Relaxed structures: BaOsFeO6

One point defect at a time was put into BaOsFeO6: O vacancy; O interstitial; F interstitial. The perfect cell has 27 atoms. Its lattice was held, and the atoms relaxed.

BaOsFeO6 (P312), spin-polarized, relaxed in PBEsol (doubtful):
{"group": "P312", "cell": {"a": 5.098, "c": 5.567}, "sites": [["Ba", "1a", 0, 0, 0], ["Fe", "1d", "1/3", "2/3", 0.5], ["O", "6l", 0.0066, 0.3925, 0.6851], ["Os", "1f", "2/3", "1/3", 0.5]]}

A neutral O vacancy in BaOsFeO6 (P312), 27-atom cell, spin-polarized, relaxed in r2SCAN:
26
Lattice="5.1032 0 5.648 -2.5516 4.4195 5.648 -2.5516 -4.4195 5.648" pbc="T T T"
O -0.959 -1.662 3.878
O -1.109 1.845 3.954
Ba -0.118 0.113 5.611
Ba -2.495 4.344 5.599
O 1.219 1.807 7.168
O -1.493 2.489 7.325
O 1.043 -1.515 7.405
O -1.775 -2.734 7.472
O -1.832 -0.1 7.521
O 3.261 -0.022 7.457
Os 0.018 -2.732 8.303
Fe -0.01 2.73 8.414
Fe -2.582 -1.518 8.488
Fe 2.629 -1.459 8.489
Os -2.587 1.413 8.475
Os 2.538 1.456 8.456
O 1.691 -2.708 9.393
O 1.93 0.01 9.502
O 1.446 2.753 9.484
O -1.008 -2.033 9.641
O -2.919 -0.011 9.645
O -1.008 1.845 9.636
Ba -0.138 -0.078 11.316
O 1.021 1.701 13.035
O 0.995 -1.525 13.161
O -2.294 0.038 13.224

A neutral O vacancy in BaOsFeO6 (P312), 27-atom cell, spin-polarized, relaxed in PBEsol (doubtful):
26
Lattice="5.0976 0 5.5674 -2.5488 4.4147 5.5674 -2.5488 -4.4147 5.5674" pbc="T T T"
O -1.032 1.754 3.824
O -1.005 -1.701 3.855
Ba -0.153 0.052 5.529
O 1.141 1.817 7.015
O -1.68 -2.679 7.275
O 1.076 -1.56 7.296
O -1.529 2.606 7.283
O -1.865 -0.07 7.437
O 3.231 -0.008 7.364
Os 0.054 -2.796 8.198
Fe 0.019 2.72 8.239
Os 2.514 1.507 8.289
Fe -2.556 -1.52 8.375
Fe 2.618 -1.441 8.363
Os -2.552 1.424 8.409
O 1.607 -2.625 9.343
O 1.922 0.026 9.335
O 1.46 2.702 9.401
O -1.039 -2.012 9.465
O -2.974 -0.066 9.521
O -1.022 1.892 9.503
Ba -0.067 -0.06 11.097
Ba -5.069 -0.008 11.093
O 1.015 -1.586 12.941
O 0.978 1.665 12.936
O -2.172 -0.002 13.06

A neutral O interstitial in BaOsFeO6 (P312), 27-atom cell, spin-polarized, relaxed in r2SCAN:
28
Lattice="5.1032 0 5.648 -2.5516 4.4195 5.648 -2.5516 -4.4195 5.648" pbc="T T T"
O -1.042 -1.657 3.834
O 1.973 -0.084 3.846
O -1.05 1.819 3.922
Ba 0.013 -0.053 5.652
Ba -2.524 4.394 5.686
O -1.95 -0.081 7.44
O 1.015 1.757 7.416
O -1.556 2.572 7.395
O -1.597 -2.688 7.478
O 3.063 -0.022 7.452
O 0.947 -1.612 7.6
Os -2.703 1.445 8.396
Os -0.015 -2.969 8.514
Fe -2.549 -1.481 8.492
Fe 2.495 -1.438 8.528
Os 2.54 1.485 8.489
Fe -0.023 2.941 8.454
O -3.085 0.024 9.536
O -0.938 1.653 9.502
O 1.511 2.744 9.48
O 1.524 -2.703 9.584
O -1.091 -1.818 9.587
O 2.039 0.027 9.582
O -1.194 2.051 10.837
Ba -0.027 -0.165 11.307
O -2.098 0.011 13.044
O 1.047 -1.774 13.082
O 0.853 1.678 13.081

A neutral O interstitial in BaOsFeO6 (P312), 27-atom cell, spin-polarized, relaxed in PBEsol (doubtful):
28
Lattice="5.0976 0 5.5674 -2.5488 4.4147 5.5674 -2.5488 -4.4147 5.5674" pbc="T T T"
O -1.047 -1.737 3.805
O 1.965 -0.078 3.783
O -0.996 1.748 3.849
Ba 0.006 -0.06 5.56
Ba 5.091 -0.008 5.579
O -1.598 -2.7 7.344
O -1.979 -0.081 7.345
O 0.959 1.701 7.346
O -1.561 2.649 7.307
O 3.093 -0.037 7.356
O 0.93 -1.598 7.49
Os -2.659 1.462 8.28
Fe 0.006 2.948 8.304
Os -0.029 -2.956 8.381
Fe -2.557 -1.481 8.363
Fe 2.494 -1.457 8.393
Os 2.545 1.469 8.375
O -3.16 -0.018 9.345
O 1.538 -2.692 9.444
O -0.96 1.683 9.386
O 1.527 2.742 9.354
O -1.093 -1.786 9.461
O 2.026 -0.007 9.46
O -1.205 2.068 10.713
Ba 0.015 -0.129 11.137
O 1.021 -1.738 12.902
O -1.999 0 12.885
O 0.858 1.725 12.886

A neutral F interstitial in BaOsFeO6 (P312), 27-atom cell, spin-polarized, relaxed in r2SCAN (doubtful):
28
Lattice="5.1032 0 5.648 -2.5516 4.4195 5.648 -2.5516 -4.4195 5.648" pbc="T T T"
Ba 0.057 -0.01 0.085
O 1.7 -0.203 3.703
O -1.133 1.953 4.219
O -0.803 -2.013 4.284
Ba -0.027 0.062 5.754
F 2.489 -0.512 6.058
O 1.198 1.808 7.425
O -1.547 2.532 7.422
O 0.904 -1.888 7.459
O -2.052 -0.067 7.521
O -1.579 -2.709 7.574
Fe 2.484 -1.172 7.889
O 3.794 0.035 8.064
Fe 0.043 2.794 8.48
Os -0.069 -3.121 8.598
Fe -2.526 -1.426 8.587
Os -2.559 1.522 8.616
Os 2.636 1.486 8.688
O 1.758 -0.084 9.263
O -0.796 1.552 9.447
O -1.094 -1.766 9.63
O -3.036 -0.053 9.619
O 1.502 2.751 9.582
O 1.133 -2.839 9.84
Ba 0.043 -0.098 11.377
O -2.003 -0.074 13.124
O 1.066 -1.703 13.224
O 0.967 1.769 13.208

A neutral F interstitial in BaOsFeO6 (P312), 27-atom cell, spin-polarized, relaxed in PBEsol (doubtful):
28
Lattice="5.0976 0 5.5674 -2.5488 4.4147 5.5674 -2.5488 -4.4147 5.5674" pbc="T T T"
Ba 0.022 -0.022 0.104
O 1.722 -0.201 3.629
O -1.105 1.982 4.13
O -0.756 -2.044 4.266
Ba -0.022 0.091 5.628
F 2.501 -0.473 5.938
O 1.152 1.795 7.303
O -1.543 2.524 7.304
O 0.897 -1.849 7.361
O -2.067 -0.07 7.409
O -1.61 -2.702 7.475
Fe 2.497 -1.115 7.764
O 3.832 0.028 8.011
Fe 0.02 2.815 8.343
Os -0.044 -3.072 8.469
Fe -2.55 -1.472 8.465
Os -2.56 1.488 8.492
Os 2.588 1.453 8.548
O 1.813 -0.098 9.238
O -0.818 1.524 9.299
O 1.489 2.728 9.427
O -1.087 -1.764 9.5
O -3.081 -0.065 9.461
O 1.145 -2.832 9.75
Ba 0.056 -0.122 11.227
O -1.977 -0.045 12.927
O 1.035 -1.754 13.009
O 1.001 1.802 13.002
